Relaxed structures: Lu3ScB8

Biaxial strain was applied to Lu3ScB8 in the (11-20) plane. Positive strain is tensile. The atoms and the rest of the lattice relaxed, so that the only stress is the imposed one.

Lu3ScB8 (P6/mmm), relaxed in OFR2 (VASP):
{"group": "P6/mmm", "cell": {"a": 6.421, "c": 3.636}, "sites": [["B", "2d", "1/3", "2/3", 0.5], ["B", "6m", 0.1647, 0.3295, 0.5], ["Lu", "3f", 0, 0.5, 0], ["Sc", "1a", 0, 0, 0]]}

Lu3ScB8 (P6/mmm), relaxed in rev-vdW-DF2 (CP2K):
{"group": "P6/mmm", "cell": {"a": 6.4, "c": 3.638}, "sites": [["B", "2d", "1/3", "2/3", 0.5], ["B", "6m", 0.1647, 0.3294, 0.5], ["Lu", "3f", 0, 0.5, 0], ["Sc", "1a", 0, 0, 0]]}

Lu3ScB8 (P6/mmm), -1% biaxial strain in the (11-20) plane, relaxed in r2SCAN (our DFT code):
{"group": "Cmmm", "cell": {"a": 6.434, "b": 11.007, "c": 3.614}, "sites": [["B", "4j", 0, 0.1648, 0.5], ["B", "4j", 0, 0.333, 0.5], ["B", "8q", 0.2469, 0.0822, 0.5], ["Lu", "2b", 0, 0.5, 0], ["Lu", "4e", 0.25, 0.25, 0], ["Sc", "2a", 0, 0, 0]]}

Lu3ScB8 (P6/mmm), -1% biaxial strain in the (11-20) plane, relaxed in PBEsol (our DFT code):
{"group": "Cmmm", "cell": {"a": 6.4, "b": 10.944, "c": 3.574}, "sites": [["B", "4j", 0, 0.1649, 0.5], ["B", "4j", 0, 0.3331, 0.5], ["B", "8q", 0.2471, 0.0823, 0.5], ["Lu", "2b", 0, 0.5, 0], ["Lu", "4e", 0.25, 0.25, 0], ["Sc", "2a", 0, 0, 0]]}

Lu3ScB8 (P6/mmm), -1% biaxial strain in the (11-20) plane, relaxed in OFR2 (VASP):
{"group": "Cmmm", "cell": {"a": 6.437, "b": 11.011, "c": 3.6}, "sites": [["B", "4j", 0, 0.1649, 0.5], ["B", "4j", 0, 0.333, 0.5], ["B", "8q", 0.247, 0.0822, 0.5], ["Lu", "2b", 0, 0.5, 0], ["Lu", "4e", 0.25, 0.25, 0], ["Sc", "2a", 0, 0, 0]]}

Lu3ScB8 (P6/mmm), -1% biaxial strain in the (11-20) plane, relaxed in r2SCAN+SOC (our DFT code):
{"group": "Cmmm", "cell": {"a": 6.431, "b": 11.0, "c": 3.61}, "sites": [["B", "4j", 0, 0.1649, 0.5], ["B", "4j", 0, 0.333, 0.5], ["B", "8q", 0.247, 0.0822, 0.5], ["Lu", "2b", 0, 0.5, 0], ["Lu", "4e", 0.25, 0.25, 0], ["Sc", "2a", 0, 0, 0]]}

Lu3ScB8 (P6/mmm), -1% biaxial strain in the (11-20) plane, relaxed in HSE06 (our DFT code):
{"group": "Cmmm", "cell": {"a": 6.44, "b": 11.017, "c": 3.624}, "sites": [["B", "4j", 0, 0.1645, 0.5], ["B", "4j", 0, 0.333, 0.5], ["B", "8q", 0.2464, 0.0821, 0.5], ["Lu", "2b", 0, 0.5, 0], ["Lu", "4e", 0.25, 0.25, 0], ["Sc", "2a", 0, 0, 0]]}

Lu3ScB8 (P6/mmm), +1% biaxial strain in the (11-20) plane, relaxed in r2SCAN (our DFT code):
{"group": "Cmmm", "cell": {"a": 6.404, "b": 11.229, "c": 3.687}, "sites": [["B", "4j", 0, 0.1644, 0.5], ["B", "4j", 0, 0.3337, 0.5], ["B", "8q", 0.2471, 0.0825, 0.5], ["Lu", "2b", 0, 0.5, 0], ["Lu", "4e", 0.25, 0.25, 0], ["Sc", "2a", 0, 0, 0]]}

Lu3ScB8 (P6/mmm), +1% biaxial strain in the (11-20) plane, relaxed in PBEsol (our DFT code):
{"group": "Cmmm", "cell": {"a": 6.366, "b": 11.165, "c": 3.646}, "sites": [["B", "4j", 0, 0.1647, 0.5], ["B", "4j", 0, 0.3336, 0.5], ["B", "8q", 0.2473, 0.0825, 0.5], ["Lu", "2b", 0, 0.5, 0], ["Lu", "4e", 0.25, 0.25, 0], ["Sc", "2a", 0, 0, 0]]}

Lu3ScB8 (P6/mmm), +1% biaxial strain in the (11-20) plane, relaxed in OFR2 (VASP):
{"group": "Cmmm", "cell": {"a": 6.405, "b": 11.233, "c": 3.672}, "sites": [["B", "4j", 0, 0.1645, 0.5], ["B", "4j", 0, 0.3337, 0.5], ["B", "8q", 0.2472, 0.0825, 0.5], ["Lu", "2b", 0, 0.5, 0], ["Lu", "4e", 0.25, 0.25, 0], ["Sc", "2a", 0, 0, 0]]}

Lu3ScB8 (P6/mmm), +1% biaxial strain in the (11-20) plane, relaxed in r2SCAN+SOC (our DFT code):
{"group": "Cmmm", "cell": {"a": 6.4, "b": 11.222, "c": 3.683}, "sites": [["B", "4j", 0, 0.1645, 0.5], ["B", "4j", 0, 0.3337, 0.5], ["B", "8q", 0.2472, 0.0825, 0.5], ["Lu", "2b", 0, 0.5, 0], ["Lu", "4e", 0.25, 0.25, 0], ["Sc", "2a", 0, 0, 0]]}

Lu3ScB8 (P6/mmm), +1% biaxial strain in the (11-20) plane, relaxed in HSE06 (our DFT code):
{"group": "Cmmm", "cell": {"a": 6.411, "b": 11.24, "c": 3.697}, "sites": [["B", "4j", 0, 0.1641, 0.5], ["B", "4j", 0, 0.3337, 0.5], ["B", "8q", 0.2466, 0.0823, 0.5], ["Lu", "2b", 0, 0.5, 0], ["Lu", "4e", 0.25, 0.25, 0], ["Sc", "2a", 0, 0, 0]]}

Lu3ScB8 (P6/mmm), +2% biaxial strain in the (11-20) plane, relaxed in r2SCAN (our DFT code):
{"group": "Cmmm", "cell": {"a": 6.39, "b": 11.34, "c": 3.724}, "sites": [["B", "4j", 0, 0.1641, 0.5], ["B", "4j", 0, 0.3342, 0.5], ["B", "8q", 0.2472, 0.0827, 0.5], ["Lu", "2b", 0, 0.5, 0], ["Lu", "4e", 0.25, 0.25, 0], ["Sc", "2a", 0, 0, 0]]}

Lu3ScB8 (P6/mmm), +2% biaxial strain in the (11-20) plane, relaxed in PBEsol (our DFT code):
{"group": "Cmmm", "cell": {"a": 6.351, "b": 11.276, "c": 3.682}, "sites": [["B", "4j", 0, 0.1645, 0.5], ["B", "4j", 0, 0.334, 0.5], ["B", "8q", 0.2474, 0.0826, 0.5], ["Lu", "2b", 0, 0.5, 0], ["Lu", "4e", 0.25, 0.25, 0], ["Sc", "2a", 0, 0, 0]]}

Lu3ScB8 (P6/mmm), +2% biaxial strain in the (11-20) plane, relaxed in OFR2 (VASP):
{"group": "Cmmm", "cell": {"a": 6.389, "b": 11.344, "c": 3.709}, "sites": [["B", "4j", 0, 0.1642, 0.5], ["B", "4j", 0, 0.3341, 0.5], ["B", "8q", 0.2473, 0.0827, 0.5], ["Lu", "2b", 0, 0.5, 0], ["Lu", "4e", 0.25, 0.25, 0], ["Sc", "2a", 0, 0, 0]]}

Lu3ScB8 (P6/mmm), +2% biaxial strain in the (11-20) plane, relaxed in r2SCAN+SOC (our DFT code):
{"group": "Cmmm", "cell": {"a": 6.386, "b": 11.333, "c": 3.719}, "sites": [["B", "4j", 0, 0.1642, 0.5], ["B", "4j", 0, 0.3341, 0.5], ["B", "8q", 0.2473, 0.0827, 0.5], ["Lu", "2b", 0, 0.5, 0], ["Lu", "4e", 0.25, 0.25, 0], ["Sc", "2a", 0, 0, 0]]}

Lu3ScB8 (P6/mmm), +2% biaxial strain in the (11-20) plane, relaxed in HSE06 (our DFT code):
{"group": "Cmmm", "cell": {"a": 6.397, "b": 11.351, "c": 3.733}, "sites": [["B", "4j", 0, 0.1638, 0.5], ["B", "4j", 0, 0.3342, 0.5], ["B", "8q", 0.2467, 0.0825, 0.5], ["Lu", "2b", 0, 0.5, 0], ["Lu", "4e", 0.25, 0.25, 0], ["Sc", "2a", 0, 0, 0]]}

Lu3ScB8 (P6/mmm), +2% biaxial strain in the (11-20) plane, relaxed in rev-vdW-DF2 (CP2K):
{"group": "Cmmm", "cell": {"a": 6.367, "b": 11.308, "c": 3.71}, "sites": [["B", "4j", 0, 0.1642, 0.5], ["B", "4j", 0, 0.3341, 0.5], ["B", "8q", 0.2473, 0.0827, 0.5], ["Lu", "2b", 0, 0.5, 0], ["Lu", "4e", 0.25, 0.25, 0], ["Sc", "2a", 0, 0, 0]]}

Lu3ScB8 (P6/mmm), +2% biaxial strain in the (11-20) plane, other dimensions held, relaxed in r2SCAN (our DFT code):
{"group": "Cmmm", "cell": {"a": 6.419, "b": 11.34, "c": 3.724}, "sites": [["B", "4j", 0, 0.1642, 0.5], ["B", "4j", 0, 0.334, 0.5], ["B", "8q", 0.2471, 0.0826, 0.5], ["Lu", "2b", 0, 0.5, 0], ["Lu", "4e", 0.25, 0.25, 0], ["Sc", "2a", 0, 0, 0]]}

Lu3ScB8 (P6/mmm), +2% biaxial strain in the (11-20) plane, other dimensions held, relaxed in PBEsol (our DFT code):
{"group": "Cmmm", "cell": {"a": 6.383, "b": 11.276, "c": 3.682}, "sites": [["B", "4j", 0, 0.1645, 0.5], ["B", "4j", 0, 0.3339, 0.5], ["B", "8q", 0.2473, 0.0826, 0.5], ["Lu", "2b", 0, 0.5, 0], ["Lu", "4e", 0.25, 0.25, 0], ["Sc", "2a", 0, 0, 0]]}

Lu3ScB8 (P6/mmm), +2% biaxial strain in the (11-20) plane, other dimensions held, relaxed in OFR2 (VASP):
{"group": "Cmmm", "cell": {"a": 6.421, "b": 11.344, "c": 3.709}, "sites": [["B", "4j", 0, 0.1643, 0.5], ["B", "4j", 0, 0.334, 0.5], ["B", "8q", 0.2472, 0.0826, 0.5], ["Lu", "2b", 0, 0.5, 0], ["Lu", "4e", 0.25, 0.25, 0], ["Sc", "2a", 0, 0, 0]]}

Lu3ScB8 (P6/mmm), +2% biaxial strain in the (11-20) plane, other dimensions held, relaxed in r2SCAN+SOC (our DFT code):
{"group": "Cmmm", "cell": {"a": 6.415, "b": 11.333, "c": 3.719}, "sites": [["B", "4j", 0, 0.1642, 0.5], ["B", "4j", 0, 0.334, 0.5], ["B", "8q", 0.2472, 0.0826, 0.5], ["Lu", "2b", 0, 0.5, 0], ["Lu", "4e", 0.25, 0.25, 0], ["Sc", "2a", 0, 0, 0]]}

Lu3ScB8 (P6/mmm), +2% biaxial strain in the (11-20) plane, other dimensions held, relaxed in HSE06 (our DFT code):
{"group": "Cmmm", "cell": {"a": 6.425, "b": 11.351, "c": 3.733}, "sites": [["B", "4j", 0, 0.1639, 0.5], ["B", "4j", 0, 0.334, 0.5], ["B", "8q", 0.2467, 0.0824, 0.5], ["Lu", "2b", 0, 0.5, 0], ["Lu", "4e", 0.25, 0.25, 0], ["Sc", "2a", 0, 0, 0]]}
